Relaxed structures: LuO3

Biaxial strain was applied to LuO3 in the (001) plane. Positive strain is tensile. The atoms and the rest of the lattice relaxed, so that the only stress is the imposed one.

LuO3 (Cmcm), relaxed in r2SCAN:
{"group": "Cmcm", "cell": {"a": 3.858, "b": 12.978, "c": 3.591}, "sites": [["Lu", "4c", 0, 0.1625, 0.75], ["O", "4c", 0, 0.2608, 0.25], ["O", "8g", 0.1718, 0.4287, 0.75]]}

LuO3 (Cmcm), relaxed in PBEsol:
{"group": "Cmcm", "cell": {"a": 3.838, "b": 12.827, "c": 3.586}, "sites": [["Lu", "4c", 0, 0.1617, 0.75], ["O", "4c", 0, 0.261, 0.25], ["O", "8g", 0.1725, 0.4305, 0.75]]}

LuO3 (Cmcm), relaxed in r2SCAN+rVV10:
{"group": "Cmcm", "cell": {"a": 3.838, "b": 12.677, "c": 3.606}, "sites": [["Lu", "4c", 0, 0.1605, 0.75], ["O", "4c", 0, 0.2611, 0.25], ["O", "8g", 0.1729, 0.4312, 0.75]]}

LuO3 (Cmcm), relaxed in HSE06:
{"group": "Cmcm", "cell": {"a": 3.899, "b": 13.299, "c": 3.586}, "sites": [["Lu", "4c", 0, 0.1654, 0.75], ["O", "4c", 0, 0.2602, 0.25], ["O", "8g", 0.167, 0.4252, 0.75]]}

LuO3 (Cmcm), -2% biaxial strain in the (001) plane, relaxed in r2SCAN:
{"group": "Cmcm", "cell": {"a": 3.781, "b": 12.72, "c": 3.655}, "sites": [["Lu", "4c", 0, 0.1603, 0.75], ["O", "4c", 0, 0.2602, 0.25], ["O", "8g", 0.1751, 0.4327, 0.75]]}

LuO3 (Cmcm), -2% biaxial strain in the (001) plane, relaxed in PBEsol:
{"group": "Cmcm", "cell": {"a": 3.761, "b": 12.57, "c": 3.659}, "sites": [["Lu", "4c", 0, 0.1595, 0.75], ["O", "4c", 0, 0.2601, 0.25], ["O", "8g", 0.1758, 0.4358, 0.75]]}

LuO3 (Cmcm), -2% biaxial strain in the (001) plane, relaxed in r2SCAN+rVV10:
{"group": "Cmcm", "cell": {"a": 3.761, "b": 12.413, "c": 3.702}, "sites": [["Lu", "4c", 0, 0.1583, 0.75], ["O", "4c", 0, 0.26, 0.25], ["O", "8g", 0.176, 0.4402, 0.75]]}

LuO3 (Cmcm), -2% biaxial strain in the (001) plane, relaxed in HSE06:
{"group": "Cmcm", "cell": {"a": 3.821, "b": 13.034, "c": 3.632}, "sites": [["Lu", "4c", 0, 0.1632, 0.75], ["O", "4c", 0, 0.2595, 0.25], ["O", "8g", 0.1703, 0.4267, 0.75]]}

LuO3 (Cmcm), -1% biaxial strain in the (001) plane, relaxed in r2SCAN:
{"group": "Cmcm", "cell": {"a": 3.819, "b": 12.85, "c": 3.62}, "sites": [["Lu", "4c", 0, 0.1613, 0.75], ["O", "4c", 0, 0.2605, 0.25], ["O", "8g", 0.1735, 0.4303, 0.75]]}

LuO3 (Cmcm), -1% biaxial strain in the (001) plane, relaxed in PBEsol:
{"group": "Cmcm", "cell": {"a": 3.8, "b": 12.698, "c": 3.621}, "sites": [["Lu", "4c", 0, 0.1606, 0.75], ["O", "4c", 0, 0.2606, 0.25], ["O", "8g", 0.1741, 0.4328, 0.75]]}

LuO3 (Cmcm), -1% biaxial strain in the (001) plane, relaxed in r2SCAN+rVV10:
{"group": "Cmcm", "cell": {"a": 3.799, "b": 12.54, "c": 3.645}, "sites": [["Lu", "4c", 0, 0.1594, 0.75], ["O", "4c", 0, 0.2607, 0.25], ["O", "8g", 0.1745, 0.4342, 0.75]]}

LuO3 (Cmcm), -1% biaxial strain in the (001) plane, relaxed in HSE06:
{"group": "Cmcm", "cell": {"a": 3.86, "b": 13.167, "c": 3.608}, "sites": [["Lu", "4c", 0, 0.1643, 0.75], ["O", "4c", 0, 0.2598, 0.25], ["O", "8g", 0.1686, 0.426, 0.75]]}

LuO3 (Cmcm), +1% biaxial strain in the (001) plane, relaxed in r2SCAN:
{"group": "Cmcm", "cell": {"a": 3.896, "b": 13.11, "c": 3.565}, "sites": [["Lu", "4c", 0, 0.1635, 0.75], ["O", "4c", 0, 0.2611, 0.25], ["O", "8g", 0.1702, 0.4275, 0.75]]}

LuO3 (Cmcm), +1% biaxial strain in the (001) plane, relaxed in PBEsol:
{"group": "Cmcm", "cell": {"a": 3.876, "b": 12.955, "c": 3.558}, "sites": [["Lu", "4c", 0, 0.1628, 0.75], ["O", "4c", 0, 0.2614, 0.25], ["O", "8g", 0.1708, 0.429, 0.75]]}

LuO3 (Cmcm), +1% biaxial strain in the (001) plane, relaxed in r2SCAN+rVV10:
{"group": "Cmcm", "cell": {"a": 3.876, "b": 12.793, "c": 3.577}, "sites": [["Lu", "4c", 0, 0.1616, 0.75], ["O", "4c", 0, 0.2614, 0.25], ["O", "8g", 0.1713, 0.4296, 0.75]]}

LuO3 (Cmcm), +1% biaxial strain in the (001) plane, relaxed in HSE06:
{"group": "Cmcm", "cell": {"a": 3.938, "b": 13.433, "c": 3.565}, "sites": [["Lu", "4c", 0, 0.1664, 0.75], ["O", "4c", 0, 0.2604, 0.25], ["O", "8g", 0.1654, 0.4243, 0.75]]}

LuO3 (Cmcm), +2% biaxial strain in the (001) plane, relaxed in r2SCAN:
{"group": "Cmcm", "cell": {"a": 3.935, "b": 13.239, "c": 3.541}, "sites": [["Lu", "4c", 0, 0.1646, 0.75], ["O", "4c", 0, 0.2613, 0.25], ["O", "8g", 0.1686, 0.4264, 0.75]]}

LuO3 (Cmcm), +2% biaxial strain in the (001) plane, relaxed in PBEsol:
{"group": "Cmcm", "cell": {"a": 3.915, "b": 13.083, "c": 3.532}, "sites": [["Lu", "4c", 0, 0.1638, 0.75], ["O", "4c", 0, 0.2617, 0.25], ["O", "8g", 0.1692, 0.4277, 0.75]]}

LuO3 (Cmcm), +2% biaxial strain in the (001) plane, relaxed in r2SCAN+rVV10:
{"group": "Cmcm", "cell": {"a": 3.914, "b": 12.92, "c": 3.549}, "sites": [["Lu", "4c", 0, 0.1626, 0.75], ["O", "4c", 0, 0.2617, 0.25], ["O", "8g", 0.1697, 0.4283, 0.75]]}

LuO3 (Cmcm), +2% biaxial strain in the (001) plane, relaxed in HSE06:
{"group": "Cmcm", "cell": {"a": 3.977, "b": 13.566, "c": 3.547}, "sites": [["Lu", "4c", 0, 0.1674, 0.75], ["O", "4c", 0, 0.2606, 0.25], ["O", "8g", 0.1639, 0.4234, 0.75]]}

LuO3 (Cmcm), +2% biaxial strain in the (001) plane, other dimensions held, relaxed in r2SCAN:
{"group": "Cmcm", "cell": {"a": 3.935, "b": 13.239, "c": 3.591}, "sites": [["Lu", "4c", 0, 0.165, 0.75], ["O", "4c", 0, 0.2607, 0.25], ["O", "8g", 0.1687, 0.4261, 0.75]]}

LuO3 (Cmcm), +2% biaxial strain in the (001) plane, other dimensions held, relaxed in PBEsol:
{"group": "Cmcm", "cell": {"a": 3.915, "b": 13.083, "c": 3.586}, "sites": [["Lu", "4c", 0, 0.1643, 0.75], ["O", "4c", 0, 0.2611, 0.25], ["O", "8g", 0.1694, 0.4276, 0.75]]}

LuO3 (Cmcm), +2% biaxial strain in the (001) plane, other dimensions held, relaxed in r2SCAN+rVV10:
{"group": "Cmcm", "cell": {"a": 3.914, "b": 12.92, "c": 3.608}, "sites": [["Lu", "4c", 0, 0.1631, 0.75], ["O", "4c", 0, 0.261, 0.25], ["O", "8g", 0.1698, 0.4283, 0.75]]}

LuO3 (Cmcm), +2% biaxial strain in the (001) plane, other dimensions held, relaxed in HSE06:
{"group": "Cmcm", "cell": {"a": 3.977, "b": 13.566, "c": 3.585}, "sites": [["Lu", "4c", 0, 0.1678, 0.75], ["O", "4c", 0, 0.2602, 0.25], ["O", "8g", 0.164, 0.4228, 0.75]]}
